Relaxed structures: Cu2ZnSnSe4

One point defect at a time was put into Cu2ZnSnSe4: Cu vacancy; Cu-on-Sn antisite; O interstitial. The perfect cell has 32 atoms. Its lattice was held, and the atoms relaxed.

Cu2ZnSnSe4 (I-42m), relaxed in PBE (VASP):
{"group": "I-42m", "cell": {"a": 5.769, "c": 11.537}, "sites": [["Cu", "4d", 0, 0.5, 0.25], ["Se", "8i", 0.241, 0.241, 0.865], ["Sn", "2b", 0, 0, 0.5], ["Zn", "2a", 0, 0, 0]]}

A neutral Cu vacancy in Cu2ZnSnSe4 (I-42m), 32-atom cell, relaxed in PBE (VASP):
{"group": "I-4", "cell": {"a": 8.158, "c": 23.074}, "sites": [["Cu", "2a", 0, 0, 0], ["Cu", "2b", 0, 0, 0.5], ["Cu", "2c", 0, 0.5, 0.25], ["Cu", "4e", 0, 0, 0.2553], ["Cu", "4f", 0, 0.5, 0.5011], ["Se", "8g", 0.0057, 0.7407, 0.694], ["Se", "8g", 0.0082, 0.2491, 0.9417], ["Se", "8g", 0.0093, 0.7523, 0.1929], ["Se", "8g", 0.0098, 0.251, 0.4425], ["Sn", "8g", 0.2464, 0.248, 0.6264], ["Zn", "8g", 0.2426, 0.7516, 0.6269]]}

A neutral Cu-on-Sn antisite in Cu2ZnSnSe4 (I-42m), 32-atom cell, relaxed in PBE (VASP):
{"group": "I-4m2", "cell": {"a": 8.158, "c": 23.074}, "sites": [["Cu", "2b", 0, 0, 0.5], ["Cu", "16j", 0.2409, 0.2499, 0.3786], ["Se", "8i", 0, 0.2397, 0.6816], ["Se", "8i", 0, 0.2426, 0.1808], ["Se", "8i", 0, 0.2431, 0.4388], ["Se", "8i", 0, 0.2608, 0.9331], ["Sn", "2a", 0, 0, 0], ["Sn", "2c", 0, 0.5, 0.25], ["Sn", "2d", 0, 0.5, 0.75], ["Zn", "4e", 0, 0, 0.2492], ["Zn", "4f", 0, 0.5, 0.0054]]}

A neutral O interstitial in Cu2ZnSnSe4 (I-42m), 32-atom cell, relaxed in PBE (VASP):
33
Lattice="5.7686 -5.7686 0 -5.7686 -5.7686 0 0 5.7686 -11.5368" pbc="T T T"
Zn -0.06 0.029 -11.482
O 1.934 -1.525 -11.329
Se -1.406 -4.509 -9.984
Se -4.325 -1.441 -9.998
Se -1.455 1.439 -9.958
Se 1.146 -1.22 -9.666
Cu -0.073 -2.994 -8.653
Cu 0.01 2.897 -8.685
Cu -2.877 -0.049 -8.643
Cu 2.815 0.031 -8.515
Se 4.292 -1.49 -7.351
Se 1.492 -4.326 -7.344
Se -1.476 -1.508 -7.302
Se 1.474 1.578 -7.253
Sn 0.045 -5.83 -5.765
Zn 2.942 -2.95 -5.849
Zn -2.833 -2.891 -5.704
Sn 0.056 -0.035 -5.746
Se 1.603 -1.565 -4.283
Se 1.534 -7.287 -4.169
Se -1.437 -4.332 -4.213
Se 4.303 -4.302 -4.231
Cu 0.162 -2.987 -2.975
Cu 0.04 -8.709 -2.902
Cu -2.793 -5.882 -2.909
Cu 2.949 -5.798 -2.889
Se -4.364 -4.521 -1.652
Se -1.214 -1.438 -1.723
Se -1.32 -7.225 -1.527
Se 1.429 -4.46 -1.54
Sn -2.67 -3.068 -0.325
Sn 2.925 -2.959 -0.008
Zn 0.032 -0.088 -0.016
